Relaxed structures: Ta3SnS6

In Ta3SnS6, every S atom was replaced by O, Se or Te. Each began in the structure of Ta3SnS6, and the atoms and the lattice relaxed within its symmetry.

Ta3SnO6 (P63/mcm), relaxed in PBEsol (VASP):
{"group": "P6_3/mcm", "cell": {"a": 5.061, "c": 12.582}, "sites": [["O", "12k", 0, 0.3312, 0.1504], ["Sn", "2b", 0, 0, 0], ["Ta", "2a", 0, 0, 0.25], ["Ta", "4c", "1/3", "2/3", 0.25]]}

Ta3SnSe6 (P63/mcm), relaxed in PBEsol (VASP):
{"group": "P6_3/mcm", "cell": {"a": 5.964, "c": 15.115}, "sites": [["Se", "12k", 0, 0.3375, 0.1403], ["Sn", "2b", 0, 0, 0], ["Ta", "2a", 0, 0, 0.25], ["Ta", "4c", "1/3", "2/3", 0.25]]}

Ta3SnTe6 (P63/mcm), relaxed in PBEsol (VASP):
{"group": "P6_3/mcm", "cell": {"a": 6.372, "c": 16.115}, "sites": [["Sn", "2b", 0, 0, 0], ["Ta", "2a", 0, 0, 0.25], ["Ta", "4c", "1/3", "2/3", 0.25], ["Te", "12k", 0, 0.3376, 0.1386]]}

Ta3SnSe6 (P63/mcm), held on the lattice of Ta3SnS6, relaxed in PBEsol (VASP):
{"group": "P6_3/mcm", "cell": {"a": 5.729, "c": 14.495}, "sites": [["Se", "12k", 0, 0.3432, 0.1331], ["Sn", "2b", 0, 0, 0], ["Ta", "2a", 0, 0, 0.25], ["Ta", "4c", "1/3", "2/3", 0.25]]}
